Relaxed structures: Ti2N

In Ti2N, every Ti atom was replaced by Zr or Hf. Each began in the structure of Ti2N, and the atoms and the lattice relaxed within its symmetry.

Ti2N (I41/amd), relaxed in TM (VASP):
{"group": "I4_1/amd", "origin": 2, "cell": {"a": 4.137, "c": 8.806}, "sites": [["N", "4b", 0, 0.25, 0.375], ["Ti", "8e", 0, 0.25, 0.142]]}

Zr2N (I41/amd), relaxed in TM (VASP):
{"group": "I4_1/amd", "origin": 2, "cell": {"a": 4.521, "c": 9.565}, "sites": [["N", "4b", 0, 0.25, 0.375], ["Zr", "8e", 0, 0.25, 0.1415]]}

Zr2N (I41/amd), relaxed in HSE12s (our DFT code):
{"group": "I4_1/amd", "origin": 2, "cell": {"a": 4.493, "c": 9.608}, "sites": [["N", "4b", 0, 0.25, 0.375], ["Zr", "8e", 0, 0.25, 0.1434]]}

Zr2N (I41/amd), relaxed in HSE06 (our DFT code):
{"group": "I4_1/amd", "origin": 2, "cell": {"a": 4.498, "c": 9.615}, "sites": [["N", "4b", 0, 0.25, 0.375], ["Zr", "8e", 0, 0.25, 0.1435]]}

Hf2N (I41/amd), relaxed in TM (VASP):
{"group": "I4_1/amd", "origin": 2, "cell": {"a": 4.443, "c": 9.312}, "sites": [["Hf", "8e", 0, 0.25, 0.1384], ["N", "4b", 0, 0.25, 0.375]]}

Hf2N (I41/amd), relaxed in HSE12s (our DFT code):
{"group": "I4_1/amd", "origin": 2, "cell": {"a": 4.451, "c": 9.427}, "sites": [["Hf", "8e", 0, 0.25, 0.1403], ["N", "4b", 0, 0.25, 0.375]]}

Hf2N (I41/amd), relaxed in HSE06 (our DFT code):
{"group": "I4_1/amd", "origin": 2, "cell": {"a": 4.454, "c": 9.425}, "sites": [["Hf", "8e", 0, 0.25, 0.1402], ["N", "4b", 0, 0.25, 0.375]]}

Hf2N (I41/amd), held on the lattice of Ti2N, relaxed in TM (VASP):
{"group": "I4_1/amd", "origin": 2, "cell": {"a": 4.137, "c": 8.806}, "sites": [["Hf", "8e", 0, 0.25, 0.1334], ["N", "4b", 0, 0.25, 0.375]]}

Hf2N (I41/amd), held on the lattice of Ti2N, relaxed in HSE12s (our DFT code):
{"group": "I4_1/amd", "origin": 2, "cell": {"a": 4.093, "c": 8.789}, "sites": [["Hf", "8e", 0, 0.25, 0.1343], ["N", "4b", 0, 0.25, 0.375]]}

Hf2N (I41/amd), held on the lattice of Ti2N, relaxed in HSE06 (our DFT code):
{"group": "I4_1/amd", "origin": 2, "cell": {"a": 4.104, "c": 8.813}, "sites": [["Hf", "8e", 0, 0.25, 0.1343], ["N", "4b", 0, 0.25, 0.375]]}
